Relaxed structures: Bi3SbTe6

Biaxial strain was applied to Bi3SbTe6 in the (001) plane. Positive strain is tensile. Indices refer to the conventional cell of the ordered crystal (Pm). On the hexagonal axes of the simpler crystal in which Sb and Bi aren't told apart, (001) is of the type {0001}. The atoms and the rest of the lattice relaxed, so that the only stress is the imposed one.

Bi3SbTe6 (Pm), -1.5% biaxial strain in the (001) plane, relaxed in PBE+D3(BJ):
{"group": "Pm", "cell": {"a": 7.438, "b": 4.29, "c": 10.551, "beta": 103.53}, "sites": [["Bi", "1a", 0.4, 0, 0.2026], ["Bi", "1a", 0.6024, 0, 0.8029], ["Bi", "1b", 0.8978, 0.5, 0.1939], ["Sb", "1b", 0.0982, 0.5, 0.7992], ["Te", "1a", 0.0032, 0, 0.9949], ["Te", "1a", 0.205, 0, 0.6335], ["Te", "1a", 0.7915, 0, 0.3692], ["Te", "1b", 0.2884, 0.5, 0.3745], ["Te", "1b", 0.4952, 0.5, 0.9989], ["Te", "1b", 0.7181, 0.5, 0.6305]]}

Bi3SbTe6 (Pm), +1.5% biaxial strain in the (001) plane, relaxed in PBE+D3(BJ):
{"group": "Pm", "cell": {"a": 7.665, "b": 4.421, "c": 10.244, "beta": 104.39}, "sites": [["Bi", "1a", 0.4003, 0, 0.2033], ["Bi", "1a", 0.6019, 0, 0.8014], ["Bi", "1b", 0.8981, 0.5, 0.1953], ["Sb", "1b", 0.0978, 0.5, 0.7982], ["Te", "1a", 0.0024, 0, 0.9954], ["Te", "1a", 0.2042, 0, 0.6327], ["Te", "1a", 0.7911, 0, 0.37], ["Te", "1b", 0.2894, 0.5, 0.3751], ["Te", "1b", 0.4964, 0.5, 0.9987], ["Te", "1b", 0.7185, 0.5, 0.6299]]}

Bi3SbTe6 (Pm), +3% biaxial strain in the (001) plane, relaxed in PBE+D3(BJ):
{"group": "Pm", "cell": {"a": 7.778, "b": 4.486, "c": 10.088, "beta": 104.85}, "sites": [["Bi", "1a", 0.4005, 0, 0.2038], ["Bi", "1a", 0.6017, 0, 0.8008], ["Bi", "1b", 0.8981, 0.5, 0.196], ["Sb", "1b", 0.0974, 0.5, 0.7976], ["Te", "1a", 0.0018, 0, 0.9956], ["Te", "1a", 0.2036, 0, 0.6324], ["Te", "1a", 0.7909, 0, 0.3702], ["Te", "1b", 0.2901, 0.5, 0.3753], ["Te", "1b", 0.4972, 0.5, 0.9985], ["Te", "1b", 0.7188, 0.5, 0.6296]]}

Bi3SbTe6 (Pm), +3% biaxial strain in the (001) plane, other dimensions held, relaxed in PBE+D3(BJ):
{"group": "Pm", "cell": {"a": 7.778, "b": 4.486, "c": 10.417, "beta": 104.36}, "sites": [["Bi", "1a", 0.3998, 0, 0.2003], ["Bi", "1a", 0.6033, 0, 0.8043], ["Bi", "1b", 0.8967, 0.5, 0.1927], ["Sb", "1b", 0.0982, 0.5, 0.801], ["Te", "1a", 0.0014, 0, 0.996], ["Te", "1a", 0.2058, 0, 0.64], ["Te", "1a", 0.7884, 0, 0.3632], ["Te", "1b", 0.2872, 0.5, 0.367], ["Te", "1b", 0.4975, 0.5, 0.9985], ["Te", "1b", 0.7217, 0.5, 0.6371]]}
